Relaxed structures: InAlSb2

In InAlSb2, one In atom in 8 was replaced by Zn or Hf. All runs used one cell of 32 atoms, in which the atoms and the lattice relaxed.

InAlSb2 (Pmm2), relaxed in PBE (VASP):
{"group": "Pmm2", "cell": {"a": 5.504, "b": 5.806, "c": 3.256}, "sites": [["Al", "1a", 0, 0, 0.1681], ["In", "1d", 0.5, 0.5, 0.6767], ["Sb", "1b", 0, 0.5, 0.2938], ["Sb", "1c", 0.5, 0, 0.8614]]}

Zn substituting for In in InAlSb2 (Pmm2), 1 in 8, relaxed in PBE (VASP):
32
Lattice="5.462 5.78 6.4931 -5.462 5.78 -6.4931 -5.462 5.78 6.4931" pbc="T T T"
Al -5.468 5.788 -5.909
Al -5.446 5.774 -2.68
Sb -5.465 8.67 -2.329
In -2.731 8.67 -1.158
In -8.193 8.67 -1.051
In -2.731 2.89 -1.015
Sb -2.731 5.795 -0.489
Al -5.456 5.772 0.584
Al -0.006 5.772 0.584
Al -5.456 11.568 0.584
Sb -5.469 8.67 0.948
Sb 0.007 8.67 0.948
Sb 0.138 2.89 1.021
In -2.731 2.89 2.125
In -2.731 8.67 2.196
In -8.193 8.67 2.277
Sb -8.193 11.695 2.723
Sb -2.731 5.777 2.771
Sb -2.731 11.563 2.771
Al 0.016 5.786 3.813
Al -5.478 11.554 3.813
Sb -5.457 8.67 4.202
Sb -0.005 8.67 4.202
Sb -5.459 14.45 4.164
In -2.731 8.67 5.545
Sb -2.731 5.773 6.012
Sb 2.731 5.765 6.005
Sb -2.731 11.567 6.012
Sb -0.138 8.67 7.514
Zn -2.731 8.67 8.708
Sb -2.731 11.425 9.216
Al -0.016 11.566 10.306

Hf substituting for In in InAlSb2 (Pmm2), 1 in 8, relaxed in PBE (VASP):
32
Lattice="5.6642 5.68 6.521 -5.6642 5.68 -6.521 -5.6275 5.68 6.4871" pbc="T T T"
Sb -5.549 8.525 -2.502
In -2.907 8.525 -1.171
Sb -2.948 5.653 -0.192
Al -0.024 5.699 0.252
Al -0.024 11.35 0.252
Sb 0.035 2.845 0.912
Al -5.57 5.686 1.04
Sb -5.664 8.525 0.971
Sb -0.015 8.525 0.967
Al -5.57 11.363 1.04
In -2.838 8.525 2.046
Sb -2.849 5.68 3.078
Al 0.034 5.725 3.086
Al 0.034 11.324 3.086
Sb -2.849 11.369 3.078
Sb -8.378 11.481 3.08
Al -5.591 5.698 3.937
Al -5.591 11.352 3.937
Sb -5.85 14.205 4.044
Sb -5.705 8.525 4.21
Sb 0.003 8.525 4.167
In -2.838 8.525 5.259
In 2.768 8.525 5.312
In -2.845 14.205 5.299
Sb 2.716 5.717 6.329
Sb -2.654 5.822 6.476
Sb -2.654 11.228 6.476
Sb -0.159 8.525 7.47
Hf -2.914 8.525 8.529
In 2.805 8.525 8.547
In -2.831 14.205 8.579
Sb -2.714 11.249 9.601
